Relaxed structures: HfSnPtS6

The Sn and Hf atoms of HfSnPtS6 were arranged in different patterns on the sites that they share. All patterns used one cell of 18 atoms with 4 of these sites, and the atoms and the lattice relaxed.

HfSnPtS6 (P312), relaxed in rev-vdW-DF2 (VASP):
{"group": "P312", "cell": {"a": 6.221, "c": 5.913}, "sites": [["Hf", "1a", 0, 0, 0], ["Pt", "1e", "2/3", "1/3", 0], ["S", "6l", 0.352, 0.0208, 0.2421], ["Sn", "1c", "1/3", "2/3", 0]]}

HfSnPtS6 (P-31c), relaxed in rev-vdW-DF2 (VASP):
{"group": "P-31c", "cell": {"a": 6.221, "c": 11.802}, "sites": [["Hf", "2d", "1/3", "2/3", 0.75], ["Pt", "2a", 0, 0, 0.25], ["S", "12i", 0.0019, 0.3146, 0.8713], ["Sn", "2c", "1/3", "2/3", 0.25]]}

HfSnPtS6 (P-31m), relaxed in rev-vdW-DF2 (VASP):
{"group": "P-31m", "cell": {"a": 6.212, "c": 11.729}, "sites": [["Hf", "2d", "1/3", "2/3", 0.5], ["Pt", "1a", 0, 0, 0], ["Pt", "1b", 0, 0, 0.5], ["S", "6k", 0, 0.3102, 0.1212], ["S", "6k", 0, 0.32, 0.6218], ["Sn", "2c", "1/3", "2/3", 0]]}
